Relaxed structures: Li6NCl3

Films of Li6NCl3 with (11-20) faces were cut to different thicknesses. Each has the bulk's composition, and bare surfaces. Indices refer to the conventional cell of the ordered crystal (P-3m1). The in-plane lattice was held at the bulk's, and all atoms relaxed.

The (11-20) surface of Li6NCl3 (P-3m1), 3.6 Å film, relaxed in HSE06 (VASP):
20
Lattice="12.4646 0 0 0 6.2626 0 0 0 14.7999" pbc="T T F"
Li 0.001 1.372 6.348
Li -0.001 4.891 6.348
Cl 9.132 0.764 6.379
Cl 6.232 3.131 6.379
Cl 3.333 5.499 6.379
Li 10.614 2.894 6.969
Li 1.851 3.368 6.969
Li 4.75 1.127 7.084
N 0 3.131 7.085
Li 7.714 5.136 7.084
N 0 0 7.715
Li 7.714 2.004 7.716
Li 4.75 4.258 7.716
Li 1.851 0.237 7.831
Li 10.614 6.026 7.831
Cl 6.232 0 8.42
Cl 3.333 2.367 8.421
Cl 9.132 3.895 8.421
Li -0.001 1.76 8.452
Li 0.001 4.503 8.452

The (11-20) surface of Li6NCl3 (P-3m1), 3.6 Å film, relaxed in PBEsol (VASP):
20
Lattice="12.3737 0 0 0 6.2353 0 0 0 14.7999" pbc="T T F"
Li 12.36 1.381 6.333
Li 0.013 4.855 6.333
Cl 9.025 0.793 6.365
Cl 6.187 3.118 6.394
Cl 3.349 5.442 6.365
Li 4.754 1.154 7.004
Li 10.503 2.89 7.014
Li 1.871 3.346 7.014
Li 7.62 5.082 7.004
N 0 3.118 7.109
N 0 0 7.691
Li 1.871 0.228 7.786
Li 7.62 1.964 7.796
Li 4.754 4.271 7.796
Li 10.503 6.007 7.786
Cl 6.187 0 8.406
Cl 3.349 2.324 8.434
Cl 9.025 3.911 8.434
Li 0.013 1.737 8.467
Li 12.36 4.498 8.467

The (11-20) surface of Li6NCl3 (P-3m1), 3.6 Å film, relaxed in r2SCAN (VASP):
20
Lattice="12.4043 0 0 0 6.2557 0 0 0 14.7999" pbc="T T F"
Li 12.382 1.377 6.334
Li 0.023 4.878 6.334
Cl 9.056 0.796 6.368
Cl 6.202 3.128 6.393
Cl 3.349 5.459 6.368
Li 4.762 1.155 7.006
Li 10.534 2.912 6.999
Li 1.87 3.343 6.999
Li 7.642 5.101 7.006
N 0 3.128 7.098
N 0 0 7.701
Li 1.87 0.215 7.801
Li 7.642 1.973 7.794
Li 4.762 4.283 7.794
Li 10.534 6.04 7.801
Cl 6.202 0 8.407
Cl 3.349 2.331 8.431
Cl 9.056 3.924 8.431
Li 0.023 1.75 8.465
Li 12.382 4.505 8.465

The (11-20) surface of Li6NCl3 (P-3m1), 5.4 Å film, relaxed in HSE06 (VASP):
30
Lattice="12.4646 0 0 0 6.2626 0 0 0 16.5998" pbc="T T F"
Li 10.919 2.575 5.746
Li 1.546 3.688 5.746
Cl 9.232 0.854 6.357
Cl 3.233 5.409 6.357
Cl 6.232 3.131 6.489
N 0 3.131 6.607
Li 4.7 1.148 6.757
Li 7.765 5.115 6.757
Li 0.326 1.305 6.961
Li 12.138 4.958 6.961
N 0 0 8.3
Cl 6.232 0 8.3
Li 10.549 0.215 8.3
Li 7.706 2.125 8.3
Cl 3.25 2.182 8.3
Li 11.401 2.907 8.3
Li 1.063 3.355 8.3
Li 4.759 4.137 8.3
Cl 9.215 4.081 8.3
Li 1.915 6.048 8.3
Li 0.326 1.305 9.639
Li 12.138 4.958 9.639
Li 4.7 1.148 9.843
Li 7.765 5.115 9.843
N 0 3.131 9.993
Cl 6.232 3.131 10.111
Cl 9.232 0.854 10.242
Cl 3.233 5.409 10.242
Li 10.919 2.575 10.854
Li 1.546 3.688 10.854

The (11-20) surface of Li6NCl3 (P-3m1), 5.4 Å film, relaxed in PBEsol (VASP):
30
Lattice="12.3737 0 0 0 6.2353 0 0 0 16.5998" pbc="T T F"
Li 10.823 2.519 5.757
Li 1.551 3.716 5.757
Cl 9.125 0.857 6.382
Cl 3.249 5.378 6.382
Cl 6.187 3.118 6.509
N 0 3.118 6.604
Li 4.685 1.16 6.764
Li 7.688 5.075 6.764
Li 0.377 1.297 6.943
Li 11.996 4.939 6.943
N 0 0 8.3
Cl 6.187 0 8.3
Li 10.441 0.208 8.3
Li 7.649 2.111 8.3
Cl 3.206 2.164 8.3
Li 11.31 2.858 8.3
Li 1.064 3.377 8.3
Li 4.725 4.124 8.3
Cl 9.167 4.072 8.3
Li 1.932 6.027 8.3
Li 0.377 1.297 9.657
Li 11.996 4.939 9.657
Li 4.685 1.16 9.836
Li 7.688 5.075 9.836
N 0 3.118 9.996
Cl 6.187 3.118 10.091
Cl 9.125 0.857 10.218
Cl 3.249 5.378 10.218
Li 10.823 2.519 10.842
Li 1.551 3.716 10.842

The (11-20) surface of Li6NCl3 (P-3m1), 5.4 Å film, relaxed in r2SCAN (VASP):
30
Lattice="12.4043 0 0 0 6.2557 0 0 0 16.5998" pbc="T T F"
Li 10.853 2.55 5.737
Li 1.551 3.705 5.737
Cl 9.162 0.856 6.37
Cl 3.243 5.4 6.37
Cl 6.202 3.128 6.496
N 0 3.128 6.601
Li 4.701 1.154 6.762
Li 7.703 5.101 6.762
Li 0.353 1.296 6.937
Li 12.052 4.959 6.937
N 0 0 8.3
Cl 6.202 0 8.3
Li 10.475 0.198 8.3
Li 7.678 2.117 8.3
Cl 3.225 2.175 8.3
Li 11.334 2.898 8.3
Li 1.071 3.358 8.3
Li 4.727 4.139 8.3
Cl 9.179 4.081 8.3
Li 1.929 6.057 8.3
Li 0.353 1.296 9.663
Li 12.052 4.959 9.663
Li 4.701 1.154 9.838
Li 7.703 5.101 9.838
N 0 3.128 9.999
Cl 6.202 3.128 10.104
Cl 9.162 0.856 10.23
Cl 3.243 5.4 10.23
Li 10.853 2.55 10.863
Li 1.551 3.705 10.863

The (11-20) surface of Li6NCl3 (P-3m1), 7.2 Å film, relaxed in HSE06 (VASP):
40
Lattice="12.4646 0 0 0 6.2626 0 0 0 18.3997" pbc="T T F"
Cl 9.198 0.869 6.351
Cl 6.232 3.131 6.407
Cl 3.267 5.394 6.351
Li 10.632 2.979 6.52
Li 1.833 3.283 6.52
Li 12.335 1.26 6.588
Li 0.13 5.002 6.588
Li 4.718 1.069 6.835
N 0 3.131 6.775
Li 7.747 5.193 6.835
Li 7.74 2.045 7.889
Li 4.725 4.217 7.889
N 0 0 8.146
Li 10.559 0.007 8.098
Li 1.906 6.256 8.098
Cl 3.217 2.22 8.248
Cl 9.248 4.043 8.248
Cl 6.232 0 8.263
Li 0.433 2.145 8.435
Li 12.031 4.118 8.435
Li 12.031 0.986 9.965
Li 0.433 5.276 9.965
Cl 6.232 3.131 10.137
Cl 9.248 0.912 10.152
Cl 3.217 5.351 10.152
N 0 3.131 10.254
Li 1.906 3.125 10.301
Li 10.559 3.138 10.301
Li 4.725 1.086 10.511
Li 7.74 5.176 10.511
N 0 0 11.624
Li 7.747 2.062 11.564
Li 4.718 4.2 11.564
Li 0.13 1.871 11.811
Li 12.335 4.391 11.811
Li 1.833 0.152 11.879
Li 10.632 6.111 11.879
Cl 6.232 0 11.992
Cl 3.267 2.263 12.049
Cl 9.198 4 12.049

The (11-20) surface of Li6NCl3 (P-3m1), 7.2 Å film, relaxed in PBEsol (VASP):
40
Lattice="12.3737 0 0 0 6.2353 0 0 0 18.3997" pbc="T T F"
Cl 9.077 0.863 6.372
Cl 3.297 5.372 6.372
Li 10.524 2.963 6.499
Cl 6.187 3.118 6.468
Li 1.85 3.273 6.499
Li 12.261 1.244 6.578
Li 0.113 4.991 6.578
N 0 3.118 6.766
Li 4.736 1.112 6.85
Li 7.637 5.123 6.85
Li 7.679 2.01 8
Li 4.695 4.225 8
N 0 0 8.146
Li 10.452 0.014 8.09
Li 1.922 6.222 8.09
Cl 6.187 0 8.332
Cl 3.2 2.198 8.283
Cl 9.174 4.037 8.283
Li 0.45 2.141 8.439
Li 11.924 4.095 8.439
Li 11.924 0.977 9.961
Li 0.45 5.258 9.961
Cl 9.174 0.92 10.116
Cl 6.187 3.118 10.068
Cl 3.2 5.316 10.116
N 0 3.118 10.254
Li 1.922 3.104 10.309
Li 10.452 3.131 10.309
Li 4.695 1.108 10.399
Li 7.679 5.128 10.399
Li 7.637 2.005 11.549
Li 4.736 4.23 11.549
N 0 0 11.634
Li 0.113 1.873 11.821
Li 12.261 4.362 11.821
Cl 6.187 0 11.932
Li 1.85 0.155 11.9
Li 10.524 6.08 11.9
Cl 3.297 2.254 12.027
Cl 9.077 3.981 12.027

The (11-20) surface of Li6NCl3 (P-3m1), 7.2 Å film, relaxed in r2SCAN (VASP):
40
Lattice="12.4043 0 0 0 6.2557 0 0 0 18.3997" pbc="T T F"
Cl 9.126 0.876 6.365
Cl 6.202 3.128 6.442
Cl 3.279 5.379 6.365
Li 10.56 3.009 6.468
Li 1.845 3.247 6.468
Li 12.249 1.244 6.571
Li 0.155 5.012 6.571
Li 4.728 1.089 6.842
N 0 3.128 6.753
Li 7.677 5.167 6.842
Li 7.695 2.037 7.969
Li 4.709 4.218 7.969
Li 10.482 0.005 8.103
Li 1.923 6.251 8.103
N 0 0 8.151
Cl 6.202 0 8.313
Cl 3.203 2.201 8.267
Cl 9.201 4.054 8.267
Li 0.424 2.141 8.426
Li 11.981 4.115 8.426
Li 11.981 0.987 9.974
Li 0.424 5.268 9.974
Cl 9.201 0.927 10.133
Cl 6.202 3.128 10.087
Cl 3.203 5.329 10.133
N 0 3.128 10.249
Li 1.923 3.123 10.297
Li 10.482 3.133 10.297
Li 4.709 1.091 10.431
Li 7.695 5.165 10.431
N 0 0 11.647
Li 7.677 2.039 11.557
Li 4.728 4.216 11.557
Li 0.155 1.884 11.829
Li 12.249 4.372 11.829
Li 1.845 0.119 11.931
Li 10.56 6.137 11.931
Cl 6.202 0 11.958
Cl 3.279 2.251 12.035
Cl 9.126 4.004 12.035
